Relaxed structures: SrCuZn3

Films of SrCuZn3 with (100) faces were cut to different thicknesses. Each has the bulk's composition, and bare surfaces. Indices refer to the conventional cell of the ordered crystal (Cmcm). On the tetragonal axes of the simpler crystal in which Cu and Zn aren't told apart, (100) is of the type {110}. The in-plane lattice was held at the bulk's, and all atoms relaxed.

SrCuZn3 (Cmcm), relaxed in PBEsol:
{"group": "Cmcm", "cell": {"a": 6.18, "b": 10.083, "c": 6.077}, "sites": [["Cu", "4c", 0, 0.3569, 0.25], ["Sr", "4c", 0, 0.2372, 0.75], ["Zn", "4c", 0, 0.1132, 0.25], ["Zn", "8e", 0.2159, 0.5, 0]]}

SrCuZn3 (Cmcm), relaxed in r2SCAN+D3(BJ):
{"group": "Cmcm", "cell": {"a": 6.18, "b": 10.006, "c": 6.133}, "sites": [["Cu", "4c", 0, 0.3591, 0.25], ["Sr", "4c", 0, 0.2379, 0.75], ["Zn", "4c", 0, 0.1132, 0.25], ["Zn", "8e", 0.2173, 0.5, 0]]}

The (100) surface of SrCuZn3 (Cmcm), 6.0 Å film, relaxed in r2SCAN:
20
Lattice="10.0584 0 0 0 6.2015 0 0 0 18.6506" pbc="T T F"
Zn 0 0 6.515
Zn 0 3.101 6.515
Sr 2.802 1.55 7.672
Cu 8.655 1.55 7.731
Cu 1.403 4.651 7.731
Sr 7.257 4.651 7.672
Zn 6.267 1.55 7.978
Zn 3.792 4.651 7.978
Zn 0 0 9.123
Zn 0 3.101 9.123
Zn 5.029 0 9.528
Zn 5.029 3.101 9.528
Zn 1.237 1.55 10.673
Zn 8.821 4.651 10.673
Cu 3.626 1.55 10.92
Cu 6.432 4.651 10.92
Sr 7.831 1.55 10.979
Sr 2.227 4.651 10.979
Zn 5.029 0 12.136
Zn 5.029 3.101 12.136

The (100) surface of SrCuZn3 (Cmcm), 6.0 Å film, relaxed in PBEsol:
20
Lattice="10.0815 0 0 0 6.0784 0 0 0 18.6506" pbc="T T F"
Zn 0 0 6.514
Zn 0 3.039 6.514
Sr 2.784 1.52 7.725
Cu 8.634 1.52 7.737
Cu 1.447 4.559 7.737
Sr 7.298 4.559 7.725
Zn 6.239 1.52 7.941
Zn 3.843 4.559 7.941
Zn 0 0 9.109
Zn 0 3.039 9.109
Zn 5.041 0 9.542
Zn 5.041 3.039 9.542
Zn 1.198 1.52 10.71
Zn 8.883 4.559 10.71
Cu 3.593 1.52 10.914
Sr 7.824 1.52 10.925
Sr 2.257 4.559 10.925
Cu 6.488 4.559 10.914
Zn 5.041 0 12.137
Zn 5.041 3.039 12.137

The (100) surface of SrCuZn3 (Cmcm), 6.0 Å film, relaxed in r2SCAN+D3(BJ):
20
Lattice="10.005 0 0 0 6.1332 0 0 0 18.6506" pbc="T T F"
Zn 0 0 6.491
Zn 0 3.067 6.491
Sr 2.793 1.533 7.656
Cu 8.597 1.533 7.718
Cu 1.408 4.6 7.718
Sr 7.212 4.6 7.656
Zn 6.22 1.533 7.977
Zn 3.785 4.6 7.977
Zn 0 0 9.106
Zn 0 3.067 9.106
Zn 5.002 0 9.544
Zn 5.002 3.067 9.544
Zn 1.218 1.533 10.674
Zn 8.787 4.6 10.674
Cu 3.594 1.533 10.933
Cu 6.411 4.6 10.933
Sr 7.796 1.533 10.994
Sr 2.209 4.6 10.994
Zn 5.002 0 12.159
Zn 5.002 3.067 12.159

The (100) surface of SrCuZn3 (Cmcm), 9.0 Å film, relaxed in r2SCAN:
30
Lattice="10.0584 0 0 0 6.2015 0 0 0 21.646" pbc="T T F"
Zn 0 0 6.492
Zn 0 3.101 6.492
Sr 2.773 1.55 7.628
Sr 7.286 4.651 7.628
Cu 8.642 1.55 7.702
Cu 1.417 4.651 7.702
Zn 6.202 1.55 7.828
Zn 3.856 4.651 7.828
Zn 0 0 9.129
Zn 0 3.101 9.129
Zn 5.029 0 9.482
Zn 5.029 3.101 9.482
Zn 1.223 1.55 10.823
Cu 3.659 1.55 10.823
Sr 7.703 1.55 10.823
Sr 2.356 4.651 10.823
Cu 6.4 4.651 10.823
Zn 8.836 4.651 10.823
Zn 5.029 0 12.164
Zn 5.029 3.101 12.164
Zn 0 0 12.517
Zn 0 3.101 12.517
Zn 6.202 1.55 13.818
Zn 3.856 4.651 13.818
Cu 8.642 1.55 13.944
Cu 1.417 4.651 13.944
Sr 2.773 1.55 14.018
Sr 7.286 4.651 14.018
Zn 0 0 15.154
Zn 0 3.101 15.154

The (100) surface of SrCuZn3 (Cmcm), 9.0 Å film, relaxed in PBEsol:
30
Lattice="10.0815 0 0 0 6.0784 0 0 0 21.646" pbc="T T F"
Zn 0 0 6.503
Zn 0 3.039 6.503
Sr 2.758 1.52 7.691
Cu 8.623 1.52 7.713
Cu 1.459 4.559 7.713
Sr 7.323 4.559 7.691
Zn 6.194 1.52 7.836
Zn 3.887 4.559 7.836
Zn 0 0 9.121
Zn 0 3.039 9.121
Zn 5.041 0 9.51
Zn 5.041 3.039 9.51
Zn 1.2 1.52 10.823
Cu 3.612 1.52 10.823
Sr 7.727 1.52 10.823
Sr 2.354 4.559 10.823
Cu 6.47 4.559 10.823
Zn 8.881 4.559 10.823
Zn 5.041 0 12.136
Zn 5.041 3.039 12.136
Zn 0 0 12.525
Zn 0 3.039 12.525
Zn 6.194 1.52 13.81
Zn 3.887 4.559 13.81
Cu 8.623 1.52 13.933
Cu 1.459 4.559 13.933
Sr 2.758 1.52 13.955
Sr 7.323 4.559 13.955
Zn 0 0 15.143
Zn 0 3.039 15.143

The (100) surface of SrCuZn3 (Cmcm), 9.0 Å film, relaxed in r2SCAN+D3(BJ):
30
Lattice="10.005 0 0 0 6.1332 0 0 0 21.646" pbc="T T F"
Zn 0 0 6.484
Zn 0 3.067 6.484
Sr 2.76 1.533 7.621
Sr 7.245 4.6 7.621
Cu 8.584 1.533 7.703
Cu 1.421 4.6 7.703
Zn 6.156 1.533 7.825
Zn 3.849 4.6 7.825
Zn 0 0 9.125
Zn 0 3.067 9.125
Zn 5.002 0 9.49
Zn 5.002 3.067 9.49
Zn 1.202 1.533 10.823
Cu 3.62 1.533 10.823
Sr 7.665 1.533 10.823
Sr 2.34 4.6 10.823
Cu 6.385 4.6 10.823
Zn 8.803 4.6 10.823
Zn 5.002 0 12.156
Zn 5.002 3.067 12.156
Zn 0 0 12.521
Zn 0 3.067 12.521
Zn 6.156 1.533 13.821
Zn 3.849 4.6 13.821
Cu 8.584 1.533 13.943
Cu 1.421 4.6 13.943
Sr 2.76 1.533 14.025
Sr 7.245 4.6 14.025
Zn 0 0 15.162
Zn 0 3.067 15.162

The (100) surface of SrCuZn3 (Cmcm), 12.0 Å film, relaxed in r2SCAN:
40
Lattice="10.0584 0 0 0 6.2015 0 0 0 24.6414" pbc="T T F"
Zn 0 0 6.355
Zn 0 3.101 6.355
Sr 2.75 1.55 7.574
Cu 8.656 1.55 7.572
Cu 1.402 4.651 7.572
Sr 7.308 4.651 7.574
Zn 6.258 1.55 7.841
Zn 3.8 4.651 7.841
Zn 0 0 9.003
Zn 0 3.101 9.003
Zn 5.029 0 9.425
Zn 5.029 3.101 9.425
Cu 3.614 1.55 10.746
Cu 6.444 4.651 10.746
Zn 1.149 1.55 10.757
Sr 7.725 1.55 10.775
Sr 2.333 4.651 10.775
Zn 8.909 4.651 10.757
Zn 5.029 0 12.08
Zn 5.029 3.101 12.08
Zn 0 0 12.561
Zn 0 3.101 12.561
Sr 2.696 1.55 13.866
Zn 6.179 1.55 13.884
Cu 8.643 1.55 13.895
Cu 1.415 4.651 13.895
Zn 3.88 4.651 13.884
Sr 7.362 4.651 13.866
Zn 0 0 15.217
Zn 0 3.101 15.217
Zn 5.029 0 15.638
Zn 5.029 3.101 15.638
Zn 1.229 1.55 16.801
Zn 8.829 4.651 16.801
Cu 3.627 1.55 17.07
Sr 7.779 1.55 17.067
Sr 2.279 4.651 17.067
Cu 6.431 4.651 17.07
Zn 5.029 0 18.287
Zn 5.029 3.101 18.287

The (100) surface of SrCuZn3 (Cmcm), 12.0 Å film, relaxed in PBEsol:
40
Lattice="10.0815 0 0 0 6.0784 0 0 0 24.6414" pbc="T T F"
Zn 0 0 6.403
Zn 0 3.039 6.403
Cu 8.632 1.52 7.614
Cu 1.449 4.559 7.614
Sr 2.741 1.52 7.654
Sr 7.341 4.559 7.654
Zn 6.235 1.52 7.845
Zn 3.847 4.559 7.845
Zn 0 0 9.028
Zn 0 3.039 9.028
Zn 5.041 0 9.473
Zn 5.041 3.039 9.473
Zn 1.147 1.52 10.774
Cu 3.583 1.52 10.769
Sr 7.74 1.52 10.784
Sr 2.341 4.559 10.784
Cu 6.499 4.559 10.769
Zn 8.934 4.559 10.774
Zn 5.041 0 12.091
Zn 5.041 3.039 12.091
Zn 0 0 12.55
Zn 0 3.039 12.55
Sr 2.7 1.52 13.857
Zn 6.188 1.52 13.868
Cu 8.623 1.52 13.873
Cu 1.458 4.559 13.873
Zn 3.893 4.559 13.868
Sr 7.382 4.559 13.857
Zn 0 0 15.168
Zn 0 3.039 15.168
Zn 5.041 0 15.613
Zn 5.041 3.039 15.613
Zn 1.194 1.52 16.797
Zn 8.888 4.559 16.797
Cu 3.592 1.52 17.028
Sr 7.781 1.52 16.988
Sr 2.3 4.559 16.988
Cu 6.49 4.559 17.028
Zn 5.041 0 18.238
Zn 5.041 3.039 18.238

The (100) surface of SrCuZn3 (Cmcm), 12.0 Å film, relaxed in r2SCAN+D3(BJ):
40
Lattice="10.005 0 0 0 6.1332 0 0 0 24.6414" pbc="T T F"
Zn 0 0 6.359
Zn 0 3.067 6.359
Sr 2.738 1.533 7.576
Cu 8.599 1.533 7.587
Cu 1.406 4.6 7.587
Sr 7.267 4.6 7.576
Zn 6.209 1.533 7.84
Zn 3.796 4.6 7.84
Zn 0 0 9.016
Zn 0 3.067 9.016
Zn 5.002 0 9.442
Zn 5.002 3.067 9.442
Zn 1.135 1.533 10.767
Cu 3.579 1.533 10.755
Sr 7.681 1.533 10.782
Sr 2.324 4.6 10.782
Cu 6.426 4.6 10.755
Zn 8.87 4.6 10.767
Zn 5.002 0 12.085
Zn 5.002 3.067 12.085
Zn 0 0 12.556
Zn 0 3.067 12.556
Sr 2.679 1.533 13.859
Zn 6.137 1.533 13.874
Cu 8.581 1.533 13.887
Cu 1.424 4.6 13.887
Zn 3.868 4.6 13.874
Sr 7.326 4.6 13.859
Zn 0 0 15.2
Zn 0 3.067 15.2
Zn 5.002 0 15.626
Zn 5.002 3.067 15.626
Zn 1.206 1.533 16.802
Zn 8.799 4.6 16.802
Cu 3.597 1.533 17.055
Sr 7.74 1.533 17.066
Sr 2.265 4.6 17.066
Cu 6.408 4.6 17.055
Zn 5.002 0 18.283
Zn 5.002 3.067 18.283
